Monoclinic In5GaAl2P6Sb2 from first principles

This crystal was modelled from In3AlP3Sb (R3m; itself made from InP by substitution) by replacing 16.7% of the In by Ga in an ordered pattern.

How was it computed?
VASP relaxed the cell in PBEsol, with PBE PAW potentials (Al, P, Ga_d, In_d, Sb), a 450 eV cutoff, Gaussian smearing of 0.02 eV. A copy was also relaxed with the machine-learned potential MACE-MPA-0+D3(BJ).

Computing times, on virtual CPUs of a shared Intel Xeon server
Method | k-points | One run
PBEsol (VASP) | 6×3×2 | 6.6 min on 2 CPUs
SCAN (VASP) | 6×3×2 | 4 min on 12 CPUs
HSE06 (VASP) | 3×2×1 | 16 min on 2 CPUs
MACE-MPA-0+D3(BJ) | n/a | under 1 s on 1 CPU
One run is the wall time to compute the 16-atom cell from scratch, at fixed geometry with those k-points, plus any analysis of its bands, orbitals and charges, which differs between methods.

The formation energy's elemental references include orthorhombic P.

Where are the atoms?
Monoclinic, Pm (No. 6), with a = 7.176 Å, b = 4.143 Å, c = 13.902 Å, β = 99.9°
Al 1b (0.498, 1/2, 0.9981), 1a (0.001, 0, 0.9993)
P 1b (0.544, 1/2, 0.1703), 1a (0.071, 0, 0.1727), 1a (0.564, 0, 0.6995), 1b (0.067, 1/2, 0.7014), 1b (0.817, 1/2, 0.9513), 1a (0.317, 0, 0.9502)
Ga 1b (0.241, 1/2, 0.2218)
In 1a (0.743, 0, 0.2275), 1a (0.499, 0, 0.5152), 1b (0.015, 1/2, 0.5178), 1b (0.753, 1/2, 0.7630), 1a (0.254, 0, 0.7643)
Sb 1b (0.307, 1/2, 0.4164), 1a (0.810, 0, 0.4311)

What does the calculation predict?
Property | Method and value
Formation energy (eV/atom) | PBEsol gives −0.187, MACE-MPA-0+D3(BJ) gives −0.177
Volume per atom (Å³) | PBEsol gives 25.44, MACE-MPA-0+D3(BJ) gives 25.43
Bulk modulus (GPa) | MACE-MPA-0+D3(BJ) gives 67

It has no band gap in PBEsol. The tight-binding model GFN1-xTB has no result, as it failed a test of convergence.

What is known of its stability?
At 0 K, MACE-MPA-0+D3(BJ) finds no imaginary vibration in a supercell of 32 atoms. Its PBEsol energy of mixing from In3AlP3Sb and Ga3AlP3Sb in the R3m structure is +15 meV/atom.